Relaxed structures: MnCo2Si

In MnCo2Si, one Co atom in 16 was replaced by Ta or Re. All runs used one cell of 32 atoms, in which the atoms and the lattice relaxed.

Ta substituting for Co in MnCo2Si (Fm-3m), 1 in 16, spin-polarized, relaxed in PBEsol:
{"group": "F-43m", "cell": {"a": 11.201}, "sites": [["Co", "4b", 0, 0, 0.5], ["Co", "4c", 0.25, 0.25, 0.25], ["Co", "4d", 0.25, 0.25, 0.75], ["Co", "24f", 0, 0, 0.2525], ["Co", "24g", 0.0005, 0.25, 0.25], ["Mn", "16e", 0.1242, 0.1242, 0.6242], ["Mn", "16e", 0.1273, 0.1273, 0.1273], ["Si", "16e", 0.1248, 0.1248, 0.3752], ["Si", "16e", 0.131, 0.131, 0.869], ["Ta", "4a", 0, 0, 0]]}

Ta substituting for Co in MnCo2Si (Fm-3m), 1 in 16, spin-polarized, relaxed in r2SCAN:
{"group": "F-43m", "cell": {"a": 11.266}, "sites": [["Co", "4b", 0, 0, 0.5], ["Co", "4c", 0.25, 0.25, 0.25], ["Co", "4d", 0.25, 0.25, 0.75], ["Co", "24f", 0, 0, 0.2515], ["Co", "24g", 0.0005, 0.25, 0.25], ["Mn", "16e", 0.1242, 0.1242, 0.6242], ["Mn", "16e", 0.1281, 0.1281, 0.1281], ["Si", "16e", 0.1247, 0.1247, 0.3753], ["Si", "16e", 0.1312, 0.1312, 0.8688], ["Ta", "4a", 0, 0, 0]]}

Re substituting for Co in MnCo2Si (Fm-3m), 1 in 16, spin-polarized, relaxed in PBEsol:
{"group": "F-43m", "cell": {"a": 11.176}, "sites": [["Co", "4b", 0, 0, 0.5], ["Co", "4c", 0.25, 0.25, 0.25], ["Co", "4d", 0.25, 0.25, 0.75], ["Co", "24f", 0, 0, 0.2502], ["Co", "24g", 0.001, 0.25, 0.25], ["Mn", "16e", 0.1245, 0.1245, 0.6245], ["Mn", "16e", 0.1272, 0.1272, 0.1272], ["Re", "4a", 0, 0, 0], ["Si", "16e", 0.1245, 0.1245, 0.3755], ["Si", "16e", 0.1289, 0.1289, 0.8711]]}

Re substituting for Co in MnCo2Si (Fm-3m), 1 in 16, spin-polarized, relaxed in r2SCAN (doubtful):
{"group": "F-43m", "cell": {"a": 11.229}, "sites": [["Co", "4b", 0, 0, 0.5], ["Co", "4c", 0.25, 0.25, 0.25], ["Co", "4d", 0.25, 0.25, 0.75], ["Co", "24f", 0, 0, 0.2501], ["Co", "24g", 0.001, 0.25, 0.25], ["Mn", "16e", 0.1245, 0.1245, 0.6245], ["Mn", "16e", 0.1274, 0.1274, 0.1274], ["Re", "4a", 0, 0, 0], ["Si", "16e", 0.1245, 0.1245, 0.3755], ["Si", "16e", 0.1289, 0.1289, 0.8711]]}
